Crystal record: CoSn2As2O10 (P21/c)

The starting structure is that of NiTi2P2O10 (P21/c), with Ni replaced by Co, Ti replaced by Sn, and P replaced by As.

VASP relaxed the atoms and the lattice in PBE+U, with PBE PAW potentials (O, Co, As, Sn_d), a 520 eV cutoff, Gaussian smearing of 0.05 eV, U = 3.32 eV on Co d and 3×3×4 k-points along the computed cell's own vectors. r2SCAN was run once at that geometry, with no U, from the same starting spins. The spins are collinear and spin–orbit coupling is left out, so no moment has an orbital part. An atom's moment is the part within a sphere round it, so the atoms' moments needn't add up to the cell's. In a test, such moments on V to Ni lay typically 0.2 to 0.4 μB from measured ordered moments. In a test, a search of spin orders like the one below ended with antiparallel spins for three in four known antiferromagnets, and with parallel ones for seven in eight ferromagnets.

Computing times, on virtual CPUs of a shared server
Method | k-points | Work | Runs | Total CPU time
PBE+U (VASP) | 3×3×4 | 1 cell of 30 atoms, relaxed | 4 | 5.9 h
r2SCAN (VASP) | 3×3×4 | 1 cell of 30 atoms, fixed geometry | 1 | 2.8 h
A total includes any relaxation, mostly from another method's geometry, and further runs for band edges, spin states, other properties or references, whose cells and meshes can differ.

The PBE+U formation energy is against the pure elements, each relaxed by the same method but with no U on Co. It includes the fitted corrections of Wang et al. (2021) that the Materials Project uses: −0.687 eV for each O and −1.638 eV for each Co. In a test on known compounds, such values lay typically 0.05 eV per atom from measured enthalpies, and over 0.18 in one case of ten. It doesn't show whether the crystal is stable against other compounds.

The crystal is monoclinic (P21/c). Its 30-atom cell in JSON:
{"lattice_angstrom": [[7.7864, 0.0, 0.2086], [0.0, 7.862, 0.0], [-3.6949, 0.0, 6.5978]], "species": ["O", "O", "O", "O", "O", "O", "O", "O", "O", "O", "O", "O", "O", "O", "O", "O", "O", "O", "O", "O", "Co", "Co", "As", "As", "As", "As", "Sn", "Sn", "Sn", "Sn"], "fractional": [[0.2807, 0.1602, 0.4947], [0.7193, 0.6602, 0.0053], [0.7193, 0.8398, 0.5053], [0.2807, 0.3398, 0.9947], [0.729, 0.4974, 0.3056], [0.271, 0.9974, 0.1944], [0.271, 0.5026, 0.6944], [0.729, 0.0026, 0.8056], [0.5558, 0.2296, 0.3971], [0.4442, 0.7296, 0.1029], [0.4442, 0.7704, 0.6029], [0.5558, 0.2704, 0.8971], [0.7451, 0.4801, 0.6905], [0.2549, 0.9801, 0.8095], [0.2549, 0.5199, 0.3095], [0.7451, 0.0199, 0.1905], [0.9449, 0.2359, 0.5789], [0.0551, 0.7359, 0.9211], [0.0551, 0.7641, 0.4211], [0.9449, 0.2641, 0.0789], [0.5, 0.5, 0.0], [0.5, 0.0, 0.5], [0.7497, 0.3676, 0.4994], [0.2503, 0.8676, 0.0006], [0.2503, 0.6324, 0.5006], [0.7497, 0.1324, 0.9994], [0.2417, 0.2323, 0.7297], [0.7583, 0.7323, 0.7703], [0.7583, 0.7677, 0.2703], [0.2417, 0.2677, 0.2297]]}

Spin moments in μB, in the same order of atoms:
PBE+U: 0.04 0.04 0.04 0.04 0.02 0.02 0.02 0.02 0.02 0.02 0.02 0.02 0.00 0.00 0.00 0.00 0.00 0.00 0.00 0.00 2.73 2.73 0.01 0.01 0.01 0.01 0.00 0.00 0.00 0.00
r2SCAN: 0.05 0.05 0.05 0.05 0.03 0.03 0.03 0.03 0.03 0.03 0.03 0.03 0.00 0.00 0.00 0.00 0.00 0.00 0.00 0.00 2.70 2.70 0.01 0.01 0.01 0.01 0.00 0.00 0.00 0.00

Net spin moment of the 30-atom cell: PBE+U gives 6.00 μB, r2SCAN gives 6.00 μB
Formation energy: PBE+U gives −1.771 eV/atom
Volume: PBE+U gives 13.67 Å³ per atom

In PBE+U the state given has parallel spins, and a gap at the computed k-points. Its spins started with sizes of 4 μB on Co. The crystal was first relaxed from a start with parallel spins, and one other pattern of signs was then tried at that geometry. The first state is the one given. The other had antiparallel spins that cancel, and lay within 1 meV per atom of Co of it, above or below. So small a difference leaves the true order open. The relaxation kept the symmetry of the atoms and their starting spins. Any distortions of under 0.02 Å were then averaged out.